Relaxed structures: C3S2

Shear strain was applied to C3S2 between [100] and [010]. The strain is the decrease of the right angle between them, in hundredths of a radian. Only the atoms relaxed in the strained cells.

C3S2 (Cmce), relaxed in HSE06+D3 (VASP):
{"group": "Cmce", "cell": {"a": 6.567, "b": 5.27, "c": 13.565}, "sites": [["C", "4a", 0, 0, 0], ["C", "8f", 0, 0.1639, 0.0689], ["S", "8f", 0, 0.1381, 0.6526]]}

C3S2 (Cmce), relaxed in rev-vdW-DF2 (VASP):
{"group": "Cmce", "cell": {"a": 6.139, "b": 5.151, "c": 12.984}, "sites": [["C", "4a", 0, 0, 0], ["C", "8f", 0, 0.1732, 0.0708], ["S", "8f", 0, 0.1177, 0.6575]]}

C3S2 (Cmce), +1.5% shear strain between [100] and [010], relaxed in HSE06+D3 (VASP):
{"group": "P2_1/c", "cell": {"a": 4.184, "b": 13.518, "c": 5.288, "beta": 128.32}, "sites": [["C", "2a", 0, 0, 0], ["C", "4e", 0.001, 0.0688, 0.1647], ["S", "4e", 0.0023, 0.1524, 0.3638]]}

C3S2 (Cmce), +1.5% shear strain between [100] and [010], relaxed in rev-vdW-DF2 (VASP):
{"group": "P2_1/c", "cell": {"a": 3.977, "b": 12.987, "c": 5.149, "beta": 129.48}, "sites": [["C", "2a", 0, 0, 0], ["C", "4e", 0.0005, 0.0707, 0.1735], ["S", "4e", 0.0012, 0.1575, 0.383]]}

C3S2 (Cmce), +1.5% shear strain between [100] and [010], relaxed in r2SCAN+D3(BJ) (VASP):
{"group": "P2_1/c", "cell": {"a": 3.985, "b": 13.049, "c": 5.15, "beta": 129.39}, "sites": [["C", "2a", 0, 0, 0], ["C", "4e", 0.0008, 0.0703, 0.1719], ["S", "4e", 0.0018, 0.1563, 0.3796]]}

C3S2 (Cmce), +3% shear strain between [100] and [010], relaxed in HSE06+D3 (VASP):
{"group": "P2_1/c", "cell": {"a": 4.153, "b": 13.518, "c": 5.289, "beta": 127.8}, "sites": [["C", "2a", 0, 0, 0], ["C", "4e", 0.0026, 0.0687, 0.1655], ["S", "4e", 0.006, 0.1523, 0.3657]]}

C3S2 (Cmce), +3% shear strain between [100] and [010], relaxed in rev-vdW-DF2 (VASP):
{"group": "P2_1/c", "cell": {"a": 3.947, "b": 12.987, "c": 5.149, "beta": 128.97}, "sites": [["C", "2a", 0, 0, 0], ["C", "4e", 0.0016, 0.0707, 0.174], ["S", "4e", 0.0037, 0.1575, 0.3842]]}

C3S2 (Cmce), +3% shear strain between [100] and [010], relaxed in r2SCAN+D3(BJ) (VASP):
{"group": "P2_1/c", "cell": {"a": 3.955, "b": 13.049, "c": 5.15, "beta": 128.88}, "sites": [["C", "2a", 0, 0, 0], ["C", "4e", 0.0019, 0.0703, 0.1724], ["S", "4e", 0.0043, 0.1563, 0.3808]]}

C3S2 (Cmce), +4.5% shear strain between [100] and [010], relaxed in HSE06+D3 (VASP):
{"group": "P2_1/c", "cell": {"a": 4.123, "b": 13.518, "c": 5.289, "beta": 127.28}, "sites": [["C", "2a", 0, 0, 0], ["C", "4e", 0.0038, 0.0688, 0.166], ["S", "4e", 0.0085, 0.1523, 0.3667]]}

C3S2 (Cmce), +4.5% shear strain between [100] and [010], relaxed in rev-vdW-DF2 (VASP):
{"group": "P2_1/c", "cell": {"a": 3.918, "b": 12.987, "c": 5.15, "beta": 128.46}, "sites": [["C", "2a", 0, 0, 0], ["C", "4e", 0.0029, 0.0707, 0.1746], ["S", "4e", 0.0065, 0.1575, 0.3855]]}

C3S2 (Cmce), +4.5% shear strain between [100] and [010], relaxed in r2SCAN+D3(BJ) (VASP):
{"group": "P2_1/c", "cell": {"a": 3.926, "b": 13.049, "c": 5.151, "beta": 128.37}, "sites": [["C", "2a", 0, 0, 0], ["C", "4e", 0.0031, 0.0703, 0.1731], ["S", "4e", 0.0069, 0.1562, 0.3822]]}
